Tetragonal Sr2TaSnO6 from first principles

Sr2TaSnO6 was derived from Sr2RuSnO6 (P4/mmm; itself made from SrRuO3 by substitution) by replacing Ru by Ta.

How was it computed?
VASP relaxed the cell in PBEsol, with PBE PAW potentials (O, Sr_sv, Sn_d, Ta_pv), a 520 eV cutoff, Gaussian smearing of 0.1 eV. A copy was also relaxed with the machine-learned potential SevenNet-0.

Computing times, on virtual CPUs of a shared server
Method | k-points | One run
PBEsol (VASP) | 8×8×4 | 3.5 min on 1 CPU
r2SCAN (VASP) | 8×8×4 | 3.6 min on 2 CPUs
SevenNet-0 | n/a | under 1 s on 1 CPU
One run is the wall time to compute the 10-atom cell from scratch, at fixed geometry with those k-points, plus any analysis of its bands, orbitals and charges, which differs between methods.

A machine-learned potential finds that this structure, once disturbed, distorts and gains at least 33 meV per atom. The density of states is a broadened average over interpolated bands, and can be 20% or more from the value at the Fermi level itself. The orbitals' densities at the program's own Fermi level add up to more than the PBEsol density of states. Two such values in three are over 10% too low, and some by half.

Where are the atoms?
The crystal is tetragonal (P4/mmm). Its primitive cell in JSON:
{"lattice_angstrom": [[4.0852, 0.0, 0.0], [0.0, 4.0852, 0.0], [0.0, 0.0, 8.2149]], "species": ["O", "O", "O", "O", "O", "O", "Sr", "Sr", "Ta", "Sn"], "fractional": [[0.5, 0.0, 0.0], [0.0, 0.5, 0.0], [0.0, 0.0, 0.738], [0.5, 0.0, 0.5], [0.0, 0.5, 0.5], [0.0, 0.0, 0.262], [0.5, 0.5, 0.7552], [0.5, 0.5, 0.2448], [0.0, 0.0, 0.5], [0.0, 0.0, 0.0]]}

What is known of its stability?
At 0 K, SevenNet-0 finds it unstable, with imaginary vibration in a supercell of 40 atoms (down to 175i cm⁻¹).

What does the calculation predict?
Method | Formation energy (eV/atom) | Volume per atom (Å³) | Bulk modulus (GPa) | Density of states at E_F (states/eV per atom)
PBEsol | −2.627 | 13.71 | n/a | 0.19
SevenNet-0 | −2.571 | 13.91 | 132 | n/a

It has no band gap in PBEsol, and the states at the Fermi level are mainly Ta d and O p.